Relaxed structures from a DFT study of interstitial Si in BP (F-43m)

They can include metastable forms and reference structures, such as a clean host or a free molecule. Learned potentials proposed many of the starting structures, and made any amorphous part.

A periodic cell (B27P27Si), relaxed in DD-RSH-CAM:
55
Lattice="-6.8043 0 6.8043 0 6.8043 6.8043 -6.8043 6.8043 0" pbc="T T T"
B -4.558 4.518 0.041
B -2.158 0.106 2.145
B -0.048 2.222 2.211
B -2.29 4.522 2.282
B -4.551 6.783 2.282
P -3.418 3.392 3.411
P -5.68 5.655 3.411
P -7.895 7.981 3.376
P -9.556 6.312 3.791
B -0.043 4.497 4.541
B -6.804 6.796 4.548
B -4.576 9.033 4.539
B -9.082 9.071 4.547
B -4.597 0.07 4.631
B -6.817 2.253 4.566
B -8.995 4.481 4.625
B -4.553 4.519 4.559
B -2.288 6.786 4.559
P -5.683 3.389 5.692
P -7.914 5.66 5.71
P -3.421 5.652 5.687
P -5.685 7.912 5.684
P -10.22 7.96 5.709
P -7.967 10.19 5.684
B -6.823 4.535 6.829
B -9.086 6.791 6.834
B -4.551 6.776 6.836
B -11.345 9.05 6.829
B -6.823 9.054 6.821
B -2.305 9.068 6.813
B -9.102 11.324 6.836
B -6.819 13.57 6.817
P -7.975 3.395 7.927
P -5.707 5.65 7.94
P -10.224 5.653 7.949
P -12.485 7.902 7.928
P -3.429 7.941 7.93
P -10.227 10.167 7.941
P -7.937 12.447 7.931
P -7.953 7.923 7.955
P -5.688 10.188 7.952
B -4.721 4.352 8.924
B -6.819 6.782 9.099
B -9.094 9.058 9.099
B -4.55 9.056 9.093
B -6.818 11.326 9.093
P -7.965 5.65 10.216
P -10.228 7.914 10.216
P -5.685 7.927 10.214
P -12.61 10.074 10.157
P -7.946 10.19 10.213
Si -11.023 11.662 10.656
P -7.959 7.92 12.487
P -10.245 10.189 12.477
P -12.502 12.441 12.486

A periodic cell (B27P27Si, charge -1, net moment 1 μB), relaxed in DD-RSH-CAM:
55
Lattice="-6.8043 0 6.8043 0 6.8043 6.8043 -6.8043 6.8043 0" pbc="T T T"
Si -7.211 6.388 1.526
B -2.268 0.11 2.346
B -4.496 2.308 2.276
B -6.679 4.541 2.358
P -3.36 3.442 3.414
P -5.592 5.711 3.438
P -7.899 8.001 3.429
B -6.784 2.324 4.538
B -11.289 6.823 4.536
B -9.035 4.575 4.552
B -4.487 4.596 4.559
B -6.758 6.85 4.568
B -9.014 9.112 4.556
P -5.642 3.45 5.655
P -7.899 5.71 5.671
P -3.381 5.709 5.656
P -10.16 7.965 5.655
P -5.63 7.982 5.685
P -7.9 10.232 5.654
B -6.636 0.164 6.646
B -2.407 4.406 6.653
B -9.028 2.303 6.814
B -4.515 2.289 6.756
B -11.304 4.582 6.815
B -6.769 4.577 6.81
B -9.031 6.841 6.81
B -4.488 6.838 6.824
B -6.773 9.126 6.824
P -7.897 3.443 7.94
P -10.164 5.711 7.94
P -5.635 5.704 7.938
P -12.38 8.031 7.904
P -7.906 7.979 7.938
P -3.354 7.975 7.943
P -10.275 10.142 7.902
P -5.631 10.258 7.945
P -8.674 11.726 8.291
B -9.034 4.573 9.086
B -4.522 4.553 9.072
B -6.766 6.845 9.081
B -11.289 6.851 9.082
B -13.564 9.118 9.079
B -9.054 9.094 9.072
P -7.9 5.71 10.211
P -10.167 7.966 10.215
P -5.632 7.978 10.211
P -12.451 10.246 10.214
P -7.901 10.237 10.209
P -10.185 12.508 10.209
B -11.302 9.112 11.35
B -9.029 6.837 11.359
B -13.578 11.385 11.358
P -7.894 7.996 12.453
P -10.166 10.247 12.475
P -12.415 12.518 12.452

A periodic cell (B27P27Si, charge +4), relaxed in DD-RSH-CAM:
55
Lattice="-6.8043 0 6.8043 0 6.8043 6.8043 -6.8043 6.8043 0" pbc="T T T"
B -2.244 2.243 0.046
B -4.581 4.58 0.045
B -6.815 6.814 0.044
B -2.256 0.029 2.265
B -4.544 2.283 2.288
B -0.028 2.255 2.265
B -2.283 4.54 2.29
B -6.799 4.566 2.267
B -4.567 6.795 2.267
P -3.413 3.41 3.407
P -5.676 5.672 3.415
P -7.955 7.955 3.415
B -2.283 2.284 4.545
B -4.541 4.539 4.544
B -6.816 6.814 4.527
B -4.588 0.034 4.596
B -6.791 2.239 4.596
B -9.066 4.564 4.582
B -0.034 4.584 4.595
B -2.239 6.787 4.596
B -4.565 9.064 4.582
P -5.674 3.42 5.673
P -7.927 5.702 5.69
P -3.422 5.671 5.674
P -5.703 7.925 5.69
P -10.209 7.956 5.673
P -7.955 10.209 5.673
B -4.574 2.252 6.806
B -6.823 4.526 6.812
B -2.253 4.571 6.806
B -9.102 6.806 6.811
B -4.528 6.822 6.812
B -6.808 9.1 6.812
P -10.217 10.215 7.831
P -5.717 5.716 7.9
P -7.913 7.91 7.9
P -7.952 3.419 7.955
P -10.208 5.675 7.954
P -12.485 7.946 7.954
P -3.421 7.953 7.955
P -5.679 10.209 7.954
P -7.948 12.484 7.954
B -4.595 4.594 9.054
B -6.814 6.814 9.103
B -9.035 9.034 9.053
P -7.952 5.674 10.203
P -10.191 7.824 10.219
P -5.677 7.953 10.204
P -12.607 10.241 10.216
Si -10.218 10.217 10.212
P -7.829 10.189 10.218
P -10.243 12.61 10.217
P -7.935 7.933 12.506
P -12.5 12.499 12.507
P -10.216 10.215 12.613

A periodic cell (B27P27Si, charge -2), relaxed in DD-RSH-CAM:
55
Lattice="-6.8043 0 6.8043 0 6.8043 6.8043 -6.8043 6.8043 0" pbc="T T T"
B -2.267 2.291 0.056
B -4.522 4.557 0.052
B -0.219 2.061 2.081
B -4.524 2.289 2.319
B -2.248 4.548 2.31
B -6.792 4.555 2.319
B -4.56 6.814 2.298
B -9.02 6.85 2.336
P -3.382 3.424 3.442
P -5.656 5.689 3.442
P -7.917 7.945 3.444
B -6.796 2.288 4.582
B -9.05 4.559 4.598
B -4.524 4.553 4.589
B -11.328 6.825 4.579
B -6.771 6.835 4.594
B -9.043 9.098 4.575
B -0.091 4.646 4.663
B -4.423 9.049 4.744
P -5.657 3.417 5.708
P -7.91 5.689 5.711
P -3.387 5.707 5.701
P -10.199 7.969 5.678
P -5.643 7.965 5.727
P -7.93 10.241 5.703
B -9.065 6.835 6.84
B -11.348 9.087 6.847
B -6.796 9.1 6.847
B -9.024 11.382 6.838
B -6.84 13.557 6.794
B -6.784 4.54 6.87
B -4.527 6.84 6.858
P -7.97 3.39 7.936
P -12.53 7.804 7.861
P -10.155 10.269 7.928
P -10.198 5.694 7.974
P -5.638 5.712 7.965
P -7.938 7.973 7.974
P -3.383 7.959 7.988
P -5.655 10.233 7.978
P -7.925 12.487 7.973
P -12.238 9.757 8.995
B -4.434 4.69 9.053
B -6.79 6.828 9.11
B -9.074 9.126 9.108
P -7.935 5.696 10.234
P -10.256 8.012 10.222
P -5.657 7.958 10.242
P -7.93 10.231 10.244
P -10.149 12.532 10.247
Si -12.079 10.662 10.838
B -9.097 6.853 11.336
P -7.952 7.951 12.49
P -12.487 12.506 12.516
P -10.144 10.207 12.568

A periodic cell (B27P27Si, charge +1, net moment 1 μB), relaxed in DD-RSH-CAM:
55
Lattice="-6.8043 0 6.8043 0 6.8043 6.8043 -6.8043 6.8043 0" pbc="T T T"
B -2.247 2.288 0.042
B -4.631 6.709 2.149
B -6.743 4.596 2.202
B -4.514 2.287 2.281
B -2.26 4.547 2.288
B -9.052 6.826 2.281
B -6.792 9.08 2.288
P -3.387 3.411 3.414
P -5.706 5.633 3.383
P -7.929 7.953 3.414
P -4.053 7.288 3.82
B -6.76 2.316 4.53
B -9.024 4.58 4.529
B -4.525 4.535 4.551
B -2.232 6.727 4.616
B -11.319 6.825 4.554
B -6.805 6.814 4.551
B -9.056 9.088 4.557
B -4.614 9.107 4.619
B -6.794 11.35 4.562
P -5.644 3.42 5.689
P -3.394 5.639 5.728
P -7.92 5.696 5.688
P -5.702 7.944 5.729
P -10.188 7.956 5.683
P -7.928 10.216 5.689
B -11.325 4.554 6.804
B -6.786 4.554 6.823
B -13.589 6.821 6.804
B -9.06 6.833 6.832
B -4.523 6.816 6.843
B -11.311 9.085 6.832
B -6.796 9.077 6.833
B -9.064 11.351 6.833
P -10.178 5.667 7.924
P -12.477 7.966 7.923
P -7.903 7.952 7.947
P -10.193 10.242 7.948
P -5.635 10.212 7.923
P -7.931 12.509 7.924
P -7.916 3.423 7.955
P -5.657 5.683 7.96
P -3.386 7.953 7.953
B -8.867 9.277 8.943
B -6.788 6.824 9.1
B -11.32 11.356 9.1
P -7.783 10.361 10.144
P -7.923 5.678 10.206
P -5.643 7.958 10.21
P -12.467 10.221 10.207
P -10.187 12.502 10.21
Si -9.395 8.75 10.664
P -7.91 7.985 12.484
P -10.158 10.234 12.484
P -12.457 12.492 12.468
